Tetragonal Y2ScGaN from first principles

The starting structure is a calculated one from the Alexandria database (agm001613634).

How was it computed?
We optimised the atoms and lattice with plane-wave r2SCAN in our DFT code, keeping the symmetry. For comparison we relaxed it with PBEsol (our DFT code).

Computing times, on virtual CPUs of a shared Intel Xeon server
Method | k-points | One run
r2SCAN (our DFT code) | 8×8×9 | 46 s on 1 CPU
PBEsol (our DFT code) | 8×8×9 | 47 s on 1 CPU
r2SCAN+SOC (our DFT code) | 8×8×9 | 2.4 min on 1 CPU
OFR2 (VASP) | 8×8×9 | not given
HSE06 (our DFT code) | 7×7×7 | 51 s on 4 CPUs
One run is the wall time to compute the 5-atom cell from scratch, at fixed geometry with those k-points, plus any analysis of its bands, orbitals and charges, which differs between methods.

The plasma energy is the unscreened one, from the bands' slopes on the Fermi surface, which was sampled on a fine grid of its own, and not on the k-mesh. It is not the plasmon's energy, which is shifted by transitions between bands. Among metals that have been measured, Drude fits to optical data mostly come within 10% of such values for simple and noble metals. They are up to about 40% lower for transition metals and their compounds, and lower still for strongly correlated ones. The mean over directions is a root mean square. The product ρλ of resistivity and mean free path follows from the Fermi surface alone, which was sampled on a fine grid of its own, and not on the k-mesh. It assumes one mean free path λ for all electrons, and gives neither ρ nor λ by itself. The smaller it is, the less resistivity a thin film's or wire's surfaces add. As a guide to real films it is rough: among metals that have been measured, fits to resistivity against thickness match it for some, and are larger for most, at times tenfold. The mean over directions is a harmonic one.

Where are the atoms?
The crystal is tetragonal (P4/mmm). Its primitive cell in extended XYZ format, in Å:
5
Lattice="4.7339 0 0 0 4.7339 0 0 0 4.4081" pbc="T T T"
N 0 0 2.204
Sc 0 0 0
Ga 2.367 2.367 0
Y 0 2.367 2.204
Y 2.367 0 2.204

What does the calculation predict?
Method | Formation energy (eV/atom) | Volume per atom (Å³) | Drude plasma energy (mean over directions), in eV | Resistivity times mean free path, ρλ (mean over directions), in 10⁻¹⁶ Ω m²
r2SCAN | −1.183 | 19.76 | 3.11 | 21.0
PBEsol | −1.124 | 19.23 | 3.12 | 21.3

It has no band gap in r2SCAN, and the states at the Fermi level are mainly Y d and Sc d. It has none in HSE06 either.

What is known of its stability?
At 0 K, PBEsol finds no imaginary vibration in a supercell of 135 atoms, though the machine-learned potential PET-MAD-S 1.6 finds it unstable, with imaginary vibration in a supercell of 80 atoms (down to 71i cm⁻¹).